Hf2Ta3N4 (P-3m1)

This crystal was modelled from Hf2Zr3N4 (P-3m1) by replacing Zr by Ta.

VASP relaxed the cell in r2SCAN, with PBE PAW potentials (N, Hf_pv, Ta_pv), a 520 eV cutoff, Gaussian smearing of 0.1 eV. A copy was also relaxed with the machine-learned potential PET-OMat-S.

Computing times, on virtual CPUs of a shared Intel Xeon server
Method | k-points | One run
r2SCAN (VASP) | 11×11×2 | not given
r2SCAN (GPAW) | 11×11×2 | 2.5 min on 8 CPUs
TPSS (VASP) | 11×11×2 | not given
r2SCAN-L (VASP) | 11×11×2 | not given
PET-OMat-S | n/a | under 1 s on 1 CPU
One run is the wall time to compute the 9-atom cell from scratch, at fixed geometry with those k-points, plus any analysis of its bands, orbitals and charges, which differs between methods.

A machine-learned potential finds that this structure, once disturbed, distorts and gains at least 5 meV per atom. The density of states is a broadened average over interpolated bands, and can be 20% or more from the value at the Fermi level itself.

{"space_group": "P-3m1 (No. 164)", "abc_angstrom": [3.121, 3.121, 12.739], "angles": [90, 90, 120], "sites": [["N", "2c", 0, 0, 0.3067], ["N", "2d", 0.6667, 0.3333, 0.1042], ["Ta", "1a", 0, 0, 0], ["Ta", "2d", 0.6667, 0.3333, 0.4053], ["Hf", "2d", 0.3333, 0.6667, 0.2047]]}

Formation energy (eV/atom): r2SCAN gives −1.418, PET-OMat-S gives −1.296
Volume per atom (Å³): r2SCAN gives 11.94, PET-OMat-S gives 12.10
Bulk modulus (GPa): PET-OMat-S gives 269
Density of states at E_F (states/eV per atom): r2SCAN gives 0.29

It has no band gap in r2SCAN, and the states at the Fermi level are mainly Ta d and Hf d.

At 0 K, PET-OMat-S finds it unstable, with imaginary vibration in a supercell of 36 atoms (down to 132i cm⁻¹).